Trigonal Ti2CrWC4 from first principles

This crystal was built from TiCrC2 (R-3m; itself made from TiC by substitution) by replacing 50% of the Cr by W in an ordered pattern. Its cell repeats the parent's along one axis only, so it is a superlattice, whose gap and energy can be far from those of a well-mixed alloy.

The geometry is from PBEsol (VASP, 520 eV cutoff) under symmetry constraints. Values from the machine-learned potential PET-OMat-S and PBE (Quantum ESPRESSO) follow a separate relaxation.

Computing times, on virtual CPUs of a shared server
Method | k-points | One run
PBEsol (VASP) | 10×10×10 | not given
PBE (Quantum ESPRESSO) | 10×10×10 | 2.8 min on 8 CPUs
r2SCAN (GPAW) | 10×10×10 | not given
PET-OMat-S | n/a | under 1 s on 1 CPU
One run is the wall time to compute the 8-atom cell from scratch, at fixed geometry with those k-points, plus any analysis of its bands, orbitals and charges, which differs between methods.

The density of states is a broadened average over interpolated bands, and can be 20% or more from the value at the Fermi level itself. The properties listed below are for a state with no moment on Cr. The formation energy's elemental references include diamond-cubic C.

data_Ti2CrWC4
_symmetry_space_group_name_H-M 'R-3m'
_symmetry_Int_Tables_number 166
_cell_length_a 2.994
_cell_length_b 2.994
_cell_length_c 29.377
_cell_angle_alpha 90
_cell_angle_beta 90
_cell_angle_gamma 120
loop_
_atom_site_label
_atom_site_fract_x
_atom_site_fract_y
_atom_site_fract_z
C1 0 0 0.377
C2 0 0 0.1287
Ti1 0 0 0.2465
W1 0 0 0
Cr1 0 0 0.5

Property | Method and value
Formation energy (eV/atom) | PBEsol gives −0.468, PET-OMat-S gives −0.405, PBE gives −0.445
Volume per atom (Å³) | PBEsol gives 9.50, PET-OMat-S gives 9.85, PBE gives 9.76
Bulk modulus (GPa) | PET-OMat-S gives 256
Density of states within 0.4 eV of E_F (states/eV per atom) | PBEsol gives 0.49, PBE gives 0.50

It has no band gap in PBEsol.

At 0 K, local-orbital PBE in the program SIESTA finds no imaginary vibration at the zone centre, though PET-OMat-S finds it unstable, with imaginary vibration in a supercell of 32 atoms (down to 97i cm⁻¹).